Relaxed structures: SiS2

Shear strain was applied to SiS2 between [110] and [001]. The strain is the decrease of the right angle between them, in hundredths of a radian. Only the atoms relaxed in the strained cells.

SiS2 (I-42d), relaxed in optB86b-vdW (VASP):
{"group": "I-42d", "cell": {"a": 5.431, "c": 8.78}, "sites": [["S", "8d", 0.231, 0.75, 0.125], ["Si", "4a", 0, 0, 0]]}

SiS2 (I-42d), relaxed in LDA (CP2K):
{"group": "I-42d", "cell": {"a": 5.305, "c": 8.739}, "sites": [["S", "8d", 0.2358, 0.75, 0.125], ["Si", "4a", 0, 0, 0]]}

SiS2 (I-42d), +1.12% shear strain between [110] and [001], relaxed in r2SCAN (our DFT code):
{"group": "Cc", "cell": {"a": 7.856, "b": 7.856, "c": 5.826, "beta": 131.75}, "sites": [["S", "4a", 0.0177, 0.3583, 0.2529], ["S", "4a", 0.4825, 0.3907, 0.2471], ["Si", "4a", 0.3748, 0.3745, 0.5]]}

SiS2 (I-42d), +1.12% shear strain between [110] and [001], relaxed in PBEsol (our DFT code):
{"group": "Cc", "cell": {"a": 7.781, "b": 7.781, "c": 5.768, "beta": 131.77}, "sites": [["S", "4a", 0.014, 0.3621, 0.253], ["S", "4a", 0.4862, 0.3869, 0.2469], ["Si", "4a", 0.3748, 0.3745, 0.5]]}

SiS2 (I-42d), +1.12% shear strain between [110] and [001], relaxed in optB86b-vdW (VASP):
{"group": "Cc", "cell": {"a": 7.681, "b": 7.681, "c": 5.8, "beta": 130.81}, "sites": [["S", "4a", 0.0109, 0.3652, 0.2526], ["S", "4a", 0.4893, 0.3842, 0.2474], ["Si", "4a", 0.3747, 0.3744, 0.5]]}

SiS2 (I-42d), +1.12% shear strain between [110] and [001], relaxed in SCAN+rVV10 (VASP):
{"group": "Cc", "cell": {"a": 7.733, "b": 7.733, "c": 5.783, "beta": 131.32}, "sites": [["S", "4a", 0.0145, 0.3615, 0.2523], ["S", "4a", 0.4858, 0.3879, 0.2477], ["Si", "4a", 0.3747, 0.3745, 0.5]]}

SiS2 (I-42d), +1.12% shear strain between [110] and [001], relaxed in LDA (CP2K):
{"group": "Cc", "cell": {"a": 7.502, "b": 7.502, "c": 5.727, "beta": 130.28}, "sites": [["S", "4a", 0.0086, 0.3675, 0.2527], ["S", "4a", 0.4917, 0.3817, 0.2473], ["Si", "4a", 0.3748, 0.3745, 0.5]]}

SiS2 (I-42d), +2.25% shear strain between [110] and [001], relaxed in r2SCAN (our DFT code):
{"group": "Cc", "cell": {"a": 7.856, "b": 7.856, "c": 5.793, "beta": 131.39}, "sites": [["S", "4a", 0.0192, 0.3579, 0.2556], ["S", "4a", 0.4812, 0.3903, 0.2443], ["Si", "4a", 0.3746, 0.3739, 0.5001]]}

SiS2 (I-42d), +2.25% shear strain between [110] and [001], relaxed in PBEsol (our DFT code):
{"group": "Cc", "cell": {"a": 7.781, "b": 7.781, "c": 5.736, "beta": 131.41}, "sites": [["S", "4a", 0.0157, 0.3616, 0.2561], ["S", "4a", 0.4847, 0.3864, 0.2439], ["Si", "4a", 0.3746, 0.374, 0.5001]]}

SiS2 (I-42d), +2.25% shear strain between [110] and [001], relaxed in optB86b-vdW (VASP):
{"group": "Cc", "cell": {"a": 7.681, "b": 7.681, "c": 5.768, "beta": 130.45}, "sites": [["S", "4a", 0.0123, 0.3649, 0.2551], ["S", "4a", 0.4882, 0.3839, 0.2448], ["Si", "4a", 0.3745, 0.3738, 0.5001]]}

SiS2 (I-42d), +2.25% shear strain between [110] and [001], relaxed in SCAN+rVV10 (VASP):
{"group": "Cc", "cell": {"a": 7.734, "b": 7.733, "c": 5.75, "beta": 130.96}, "sites": [["S", "4a", 0.0169, 0.3601, 0.257], ["S", "4a", 0.4832, 0.3865, 0.2428], ["Si", "4a", 0.3749, 0.3742, 0.5001]]}

SiS2 (I-42d), +2.25% shear strain between [110] and [001], relaxed in LDA (CP2K):
{"group": "Cc", "cell": {"a": 7.502, "b": 7.502, "c": 5.694, "beta": 129.9}, "sites": [["S", "4a", 0.0101, 0.3671, 0.2554], ["S", "4a", 0.4904, 0.3813, 0.2446], ["Si", "4a", 0.3745, 0.3739, 0.5001]]}

SiS2 (I-42d), +3.38% shear strain between [110] and [001], relaxed in r2SCAN (our DFT code):
{"group": "Cc", "cell": {"a": 7.857, "b": 7.856, "c": 5.76, "beta": 131.03}, "sites": [["S", "4a", 0.0208, 0.3575, 0.2584], ["S", "4a", 0.4798, 0.3899, 0.2414], ["Si", "4a", 0.3744, 0.3733, 0.5002]]}

SiS2 (I-42d), +3.38% shear strain between [110] and [001], relaxed in PBEsol (our DFT code):
{"group": "Cc", "cell": {"a": 7.782, "b": 7.781, "c": 5.703, "beta": 131.05}, "sites": [["S", "4a", 0.0173, 0.3611, 0.259], ["S", "4a", 0.4833, 0.386, 0.2408], ["Si", "4a", 0.3744, 0.3734, 0.5002]]}

SiS2 (I-42d), +3.38% shear strain between [110] and [001], relaxed in optB86b-vdW (VASP):
{"group": "Cc", "cell": {"a": 7.682, "b": 7.681, "c": 5.735, "beta": 130.08}, "sites": [["S", "4a", 0.0138, 0.3646, 0.2576], ["S", "4a", 0.487, 0.3836, 0.2422], ["Si", "4a", 0.3742, 0.3733, 0.5002]]}

SiS2 (I-42d), +3.38% shear strain between [110] and [001], relaxed in SCAN+rVV10 (VASP):
{"group": "Cc", "cell": {"a": 7.734, "b": 7.733, "c": 5.718, "beta": 130.59}, "sites": [["S", "4a", 0.0181, 0.3599, 0.2589], ["S", "4a", 0.4823, 0.3864, 0.2409], ["Si", "4a", 0.3745, 0.3736, 0.5002]]}

SiS2 (I-42d), +3.38% shear strain between [110] and [001], relaxed in LDA (CP2K):
{"group": "Cc", "cell": {"a": 7.503, "b": 7.502, "c": 5.662, "beta": 129.53}, "sites": [["S", "4a", 0.0116, 0.3668, 0.258], ["S", "4a", 0.4891, 0.381, 0.2418], ["Si", "4a", 0.3743, 0.3734, 0.5002]]}
